Relaxed structures: CoNiIn2

Films of CoNiIn2 with (110) faces were cut to different thicknesses. Each has the bulk's composition, and bare surfaces. The in-plane lattice was held at the bulk's, and all atoms relaxed.

The (110) surface of CoNiIn2 (P4/mmm), 4.4 Å film, spin-polarized, relaxed in PBEsol:
8
Lattice="4.3967 0 0 0 6.1133 0 0 0 15.1983" pbc="T T F"
In 2.198 1.558 6.245
In 2.198 4.556 6.245
Ni 0 3.057 6.746
Co 0 0 6.845
Co 2.198 0 8.353
Ni 2.198 3.057 8.452
In 0 1.558 8.954
In 0 4.556 8.954

The (110) surface of CoNiIn2 (P4/mmm), 6.6 Å film, spin-polarized, relaxed in PBEsol:
12
Lattice="4.3967 0 0 0 6.1133 0 0 0 17.3967" pbc="T T F"
In 2.198 1.518 6.339
In 2.198 4.596 6.339
Co 0 0 6.65
Ni 0 3.057 6.645
Co 2.198 0 8.698
In 0 1.523 8.698
Ni 2.198 3.057 8.698
In 0 4.59 8.698
Co 0 0 10.747
Ni 0 3.057 10.752
In 2.198 1.518 11.057
In 2.198 4.596 11.057
